Relaxed structures: Si4GeSn3

One point defect at a time was put into Si4GeSn3: Si vacancy (next to 1 Ge and 3 Sn); Sn-on-Ge antisite. The perfect cell has 32 atoms. Its lattice was held, and the atoms relaxed.

Si4GeSn3 (R3), relaxed in PBEsol (VASP):
{"group": "R3", "cell": {"a": 9.969, "c": 6.192}, "sites": [["Ge", "3a", 0, 0, 0.7525], ["Si", "3a", 0, 0, 0.1393], ["Si", "9b", 0.009, 0.2593, 0.7601], ["Sn", "9b", 0.0555, 0.7915, 0.276]]}

A neutral Si vacancy (next to 1 Ge and 3 Sn) in Si4GeSn3 (R3), 32-atom cell, relaxed in r2SCAN (VASP):
{"group": "R3", "cell": {"a": 10.16, "c": 24.998}, "sites": [["Ge", "3a", 0, 0, 0.0543], ["Ge", "3a", 0, 0, 0.281], ["Ge", "3a", 0, 0, 0.5525], ["Ge", "3a", 0, 0, 0.806], ["Si", "3a", 0, 0, 0.4579], ["Si", "3a", 0, 0, 0.7102], ["Si", "3a", 0, 0, 0.959], ["Si", "9b", 0.012, 0.2654, 0.3099], ["Si", "9b", 0.0135, 0.2589, 0.0611], ["Si", "9b", 0.0186, 0.2597, 0.5614], ["Si", "9b", 0.0334, 0.2757, 0.8153], ["Sn", "9b", 0.1118, 0.704, 0.5977], ["Sn", "9b", 0.1154, 0.7166, 0.103], ["Sn", "9b", 0.1163, 0.7139, 0.35], ["Sn", "9b", 0.144, 0.69, 0.8564]]}

A neutral Si vacancy (next to 1 Ge and 3 Sn) in Si4GeSn3 (R3), 32-atom cell, relaxed in PBEsol (VASP):
{"group": "R3", "cell": {"a": 9.969, "c": 24.767}, "sites": [["Ge", "3a", 0, 0, 0.0588], ["Ge", "3a", 0, 0, 0.2873], ["Ge", "3a", 0, 0, 0.5566], ["Ge", "3a", 0, 0, 0.8097], ["Si", "3a", 0, 0, 0.4607], ["Si", "3a", 0, 0, 0.7128], ["Si", "3a", 0, 0, 0.962], ["Si", "9b", 0.0071, 0.2569, 0.5602], ["Si", "9b", 0.0388, 0.2747, 0.8157], ["Si", "9b", 0.0766, 0.4056, 0.9758], ["Si", "9b", 0.0814, 0.4126, 0.7271], ["Sn", "9b", 0.1114, 0.7029, 0.5953], ["Sn", "9b", 0.1188, 0.7214, 0.1007], ["Sn", "9b", 0.1199, 0.719, 0.3481], ["Sn", "9b", 0.1454, 0.6738, 0.8564]]}

A neutral Sn-on-Ge antisite in Si4GeSn3 (R3), 32-atom cell, relaxed in r2SCAN (VASP):
{"group": "R3", "cell": {"a": 10.16, "c": 24.998}, "sites": [["Ge", "3a", 0, 0, 0.3048], ["Ge", "3a", 0, 0, 0.5564], ["Ge", "3a", 0, 0, 0.8065], ["Si", "3a", 0, 0, 0.21], ["Si", "3a", 0, 0, 0.4618], ["Si", "3a", 0, 0, 0.7114], ["Si", "3a", 0, 0, 0.9542], ["Si", "9b", 0.0072, 0.256, 0.8132], ["Si", "9b", 0.0094, 0.2577, 0.5624], ["Si", "9b", 0.0096, 0.2724, 0.0624], ["Si", "9b", 0.0173, 0.2604, 0.312], ["Sn", "3a", 0, 0, 0.0563], ["Sn", "9b", 0.1156, 0.7094, 0.35], ["Sn", "9b", 0.1184, 0.7157, 0.5982], ["Sn", "9b", 0.1212, 0.7164, 0.8484], ["Sn", "9b", 0.1216, 0.716, 0.0996]]}

A neutral Sn-on-Ge antisite in Si4GeSn3 (R3), 32-atom cell, relaxed in PBEsol (VASP):
{"group": "R3", "cell": {"a": 9.969, "c": 24.767}, "sites": [["Ge", "3a", 0, 0, 0.3115], ["Ge", "3a", 0, 0, 0.5636], ["Ge", "3a", 0, 0, 0.8132], ["Si", "3a", 0, 0, 0.2145], ["Si", "3a", 0, 0, 0.4669], ["Si", "3a", 0, 0, 0.7161], ["Si", "3a", 0, 0, 0.9609], ["Si", "9b", 0.0704, 0.3872, 0.7259], ["Si", "9b", 0.0844, 0.4109, 0.9756], ["Si", "9b", 0.0847, 0.4088, 0.2269], ["Si", "9b", 0.0872, 0.4084, 0.4784], ["Sn", "3a", 0, 0, 0.0656], ["Sn", "9b", 0.1217, 0.7196, 0.3489], ["Sn", "9b", 0.1219, 0.721, 0.5969], ["Sn", "9b", 0.1256, 0.7227, 0.8463], ["Sn", "9b", 0.1308, 0.7283, 0.0972]]}
